Crystal record: In4Bi3PS4 (Cm)

This crystal was built from InAsS (P21/m) by replacing 25% of the As by P in an ordered pattern, then replacing As by Bi.

How was it computed?
Structure relaxed by PBEsol in the program VASP. Relaxed separately: the machine-learned potential PET-OMAD-S.

Computing times, on virtual CPUs of a shared AMD EPYC server
Method | k-points | One run
PBEsol (VASP) | 7×7×4 | 3.3 min on 8 CPUs
r2SCAN (VASP) | 7×7×4 | 5.3 min on 8 CPUs
mBEEF (VASP) | 7×7×4 | 7 min on 6 CPUs
PET-OMAD-S | n/a | under 1 s on 1 CPU
One run is the wall time to compute the 12-atom cell from scratch, at fixed geometry with those k-points, plus any analysis of its bands, orbitals and charges, which differs between methods.

The cell's proportions changed by 24% as it relaxed. The formation energy's elemental references include orthorhombic P and the S8 molecule.

What does the calculation predict?
Property | PBEsol | PET-OMAD-S
Formation energy (eV/atom) | −0.294 | −0.297
Volume per atom (Å³) | 27.30 | 26.89
Bulk modulus (GPa) | n/a | 28

It has no band gap in PBEsol.

What is known of its stability?
At 0 K, PET-OMAD-S finds no imaginary vibration in a supercell of 48 atoms.

Where are the atoms?
data_In4Bi3PS4
_symmetry_space_group_name_H-M 'Cm'
_symmetry_Int_Tables_number 8
_cell_length_a 9.636
_cell_length_b 8.146
_cell_length_c 9.086
_cell_angle_alpha 90
_cell_angle_beta 113.29
_cell_angle_gamma 90
loop_
_atom_site_label
_atom_site_fract_x
_atom_site_fract_y
_atom_site_fract_z
S1 0.9284 0 0.8634
S2 0.4138 0 0.8876
S3 0.2663 0.2589 0.1298
P1 0.6724 0 0.4643
Bi1 0.2155 0 0.4852
Bi2 0.0106 0.2611 0.5194
In1 0.6097 0 0.1666
In2 0.1145 0 0.1447
In3 0.2459 0.2598 0.8449